Crystal record: CdNiSnSe4 (I-4)

CdNiSnSe4 was modelled from CdZnSnSe4 (I-4) by replacing Zn by Ni.

Method
r2SCAN: meta-GGA DFT (our DFT code), gave the structure
PBEsol: plane-wave DFT (our DFT code), relaxed for itself
PBEsol+SOC: plane-wave DFT (VASP), at the r2SCAN geometry

Computing times, on virtual CPUs of a shared AMD EPYC server
Method | k-points | One run
r2SCAN (our DFT code) | 9×9×9 | 3 min on 2 CPUs
PBEsol (our DFT code) | 9×9×9 | 1.8 min on 2 CPUs
PBEsol+SOC (VASP) | 9×9×9 | not given
SCAN+rVV10 (VASP) | 9×9×9 | not given
r2SCAN+rVV10 (our DFT code) | 9×9×9 | 2.2 min on 2 CPUs
HSE06 (VASP) | 5×5×5 | not given
PBEsol+DMFT (w2dynamics) | 6×6×6 | not given
One run is the wall time to compute the 7-atom cell from scratch, at fixed geometry with those k-points, plus any analysis of its bands, orbitals and charges, which differs between methods. DMFT's k-points and times are for primitive cells, which can have fewer atoms, and one run covers its bands and all the iterations of its loop.

r2SCAN tends to overstate a metal's moments. Bulk CdNiSnSe4 was computed with parallel spins. At its relaxed geometry under PBEsol, the lower of two antiparallel starts ends about 20 meV per magnetic atom lower, so the moment, gap and stability given are not the ground state's. That test may not hold for r2SCAN, which finds much larger moments. A review of the runs doubts the band gap from r2SCAN (our DFT code), r2SCAN+rVV10 (our DFT code), SCAN+rVV10 (VASP) and HSE06 (VASP), as the run may have ended in a false, metastable or unconverged electronic or spin state.

Structure
The crystal is tetragonal (I-4). Its primitive cell in POSCAR format:
CdNiSnSe4
1.0
-2.9253 2.9253 5.437
2.9253 -2.9253 5.437
2.9253 2.9253 -5.437
Ni Se Cd Sn
1 4 1 1
Direct
0.25 0.75 0.5
0.408 0.8928 0.0068
0.1072 0.114 0.5152
0.886 0.4012 0.9932
0.5988 0.592 0.4848
0 0 0
0.5 0.5 0

Properties
Method | Formation energy (eV/atom) | Spin moment per atom (μB) | Volume per atom (Å³) | Bulk modulus (GPa)
r2SCAN | −0.397 | 0.29 | 26.59 | n/a
PBEsol | −0.252 | 0.26 | 25.32 | 28
PBEsol+SOC | n/a | 0.28 | n/a | n/a

It has no band gap in r2SCAN, and the states at the Fermi level are mainly Ni d and Se p. The hybrid HSE06 in our DFT code has no result, as its electronic state failed the program's own checks. Dynamical mean-field theory (PBEsol+DMFT in w2dynamics; U = 8.5 eV and J = 0.93 eV on Ni d; a static U of 3 eV on Se p) describes the paramagnet at 600 K. Such results depend on U and J, and some true Mott insulators stay metals. The paramagnet is a metal whose quasiparticles are damped, so its mass enhancement is rough. It has a mass enhancement of 1.7 and unscreened d moments of up to 0.8 μB.

Stability
At 0 K, r2SCAN finds it unstable in this magnetic order.